Relaxed structures: PdNiGe

In PdNiGe, every Ge atom was replaced by Si or Sn. Each began in the structure of PdNiGe, and the atoms and the lattice relaxed within its symmetry.

PdNiGe (P4/nmm), relaxed in LDA (VASP):
{"group": "P4/nmm", "origin": 2, "cell": {"a": 3.56, "c": 6.164}, "sites": [["Ge", "2c", 0.25, 0.25, 0.2455], ["Ni", "2a", 0.25, 0.75, 0], ["Pd", "2c", 0.25, 0.25, 0.6402]]}

PdNiGe (P4/nmm), relaxed in vdW-DF2 (VASP):
{"group": "P4/nmm", "origin": 2, "cell": {"a": 3.778, "c": 6.451}, "sites": [["Ge", "2c", 0.25, 0.25, 0.2426], ["Ni", "2a", 0.25, 0.75, 0], ["Pd", "2c", 0.25, 0.25, 0.6397]]}

PdNiGe (P4/nmm), relaxed in r2SCAN+rVV10 (our DFT code):
{"group": "P4/nmm", "origin": 2, "cell": {"a": 3.594, "c": 6.197}, "sites": [["Ge", "2c", 0.25, 0.25, 0.2444], ["Ni", "2a", 0.25, 0.75, 0], ["Pd", "2c", 0.25, 0.25, 0.6399]]}

PdNiGe (P4/nmm), relaxed in HSE06 (our DFT code):
{"group": "P4/nmm", "origin": 2, "cell": {"a": 3.591, "c": 6.227}, "sites": [["Ge", "2c", 0.25, 0.25, 0.2431], ["Ni", "2a", 0.25, 0.75, 0], ["Pd", "2c", 0.25, 0.25, 0.6379]]}

PdNiSi (P4/nmm), relaxed in vdW-DF2 (VASP):
{"group": "P4/nmm", "origin": 2, "cell": {"a": 3.675, "c": 6.216}, "sites": [["Ni", "2a", 0.25, 0.75, 0], ["Pd", "2c", 0.25, 0.25, 0.632], ["Si", "2c", 0.25, 0.25, 0.2382]]}

PdNiSi (P4/nmm), relaxed in r2SCAN+rVV10 (our DFT code):
{"group": "P4/nmm", "origin": 2, "cell": {"a": 3.52, "c": 6.031}, "sites": [["Ni", "2a", 0.25, 0.75, 0], ["Pd", "2c", 0.25, 0.25, 0.6349], ["Si", "2c", 0.25, 0.25, 0.2414]]}

PdNiSn (P4/nmm), unstable to distortion according to a learned potential, relaxed in PBEsol (our DFT code):
{"group": "P4/nmm", "origin": 2, "cell": {"a": 3.795, "c": 6.502}, "sites": [["Ni", "2a", 0.25, 0.75, 0], ["Pd", "2c", 0.25, 0.25, 0.6643], ["Sn", "2c", 0.25, 0.25, 0.2584]]}

PdNiSn (P4/nmm), unstable to distortion according to a learned potential, relaxed in LDA (VASP):
{"group": "P4/nmm", "origin": 2, "cell": {"a": 3.765, "c": 6.444}, "sites": [["Ni", "2a", 0.25, 0.75, 0], ["Pd", "2c", 0.25, 0.25, 0.664], ["Sn", "2c", 0.25, 0.25, 0.2578]]}

PdNiSn (P4/nmm), unstable to distortion according to a learned potential, relaxed in vdW-DF2 (VASP):
{"group": "P4/nmm", "origin": 2, "cell": {"a": 4.016, "c": 6.746}, "sites": [["Ni", "2a", 0.25, 0.75, 0], ["Pd", "2c", 0.25, 0.25, 0.6711], ["Sn", "2c", 0.25, 0.25, 0.2585]]}

PdNiSn (P4/nmm), unstable to distortion according to a learned potential, relaxed in r2SCAN+rVV10 (our DFT code):
{"group": "P4/nmm", "origin": 2, "cell": {"a": 3.8, "c": 6.519}, "sites": [["Ni", "2a", 0.25, 0.75, 0], ["Pd", "2c", 0.25, 0.25, 0.6621], ["Sn", "2c", 0.25, 0.25, 0.2567]]}

PdNiSn (P4/nmm), unstable to distortion according to a learned potential, relaxed in HSE06 (our DFT code):
{"group": "P4/nmm", "origin": 2, "cell": {"a": 3.781, "c": 6.622}, "sites": [["Ni", "2a", 0.25, 0.75, 0], ["Pd", "2c", 0.25, 0.25, 0.6513], ["Sn", "2c", 0.25, 0.25, 0.2516]]}

PdNiSi (P4/nmm), held on the lattice of PdNiGe, relaxed in r2SCAN (our DFT code):
{"group": "P4/nmm", "origin": 2, "cell": {"a": 3.61, "c": 6.214}, "sites": [["Ni", "2a", 0.25, 0.75, 0], ["Pd", "2c", 0.25, 0.25, 0.6328], ["Si", "2c", 0.25, 0.25, 0.2394]]}

PdNiSi (P4/nmm), held on the lattice of PdNiGe, relaxed in PBEsol (our DFT code):
{"group": "P4/nmm", "origin": 2, "cell": {"a": 3.583, "c": 6.206}, "sites": [["Ni", "2a", 0.25, 0.75, 0], ["Pd", "2c", 0.25, 0.25, 0.6337], ["Si", "2c", 0.25, 0.25, 0.2413]]}

PdNiSi (P4/nmm), held on the lattice of PdNiGe, relaxed in LDA (VASP):
{"group": "P4/nmm", "origin": 2, "cell": {"a": 3.56, "c": 6.164}, "sites": [["Ni", "2a", 0.25, 0.75, 0], ["Pd", "2c", 0.25, 0.25, 0.6339], ["Si", "2c", 0.25, 0.25, 0.241]]}

PdNiSi (P4/nmm), held on the lattice of PdNiGe, relaxed in vdW-DF2 (VASP):
{"group": "P4/nmm", "origin": 2, "cell": {"a": 3.778, "c": 6.452}, "sites": [["Ni", "2a", 0.25, 0.75, 0], ["Pd", "2c", 0.25, 0.25, 0.6278], ["Si", "2c", 0.25, 0.25, 0.2351]]}

PdNiSi (P4/nmm), held on the lattice of PdNiGe, relaxed in r2SCAN+rVV10 (our DFT code):
{"group": "P4/nmm", "origin": 2, "cell": {"a": 3.594, "c": 6.198}, "sites": [["Ni", "2a", 0.25, 0.75, 0], ["Pd", "2c", 0.25, 0.25, 0.6332], ["Si", "2c", 0.25, 0.25, 0.2399]]}

PdNiSi (P4/nmm), held on the lattice of PdNiGe, relaxed in HSE06 (our DFT code):
{"group": "P4/nmm", "origin": 2, "cell": {"a": 3.591, "c": 6.227}, "sites": [["Ni", "2a", 0.25, 0.75, 0], ["Pd", "2c", 0.25, 0.25, 0.6321], ["Si", "2c", 0.25, 0.25, 0.2388]]}
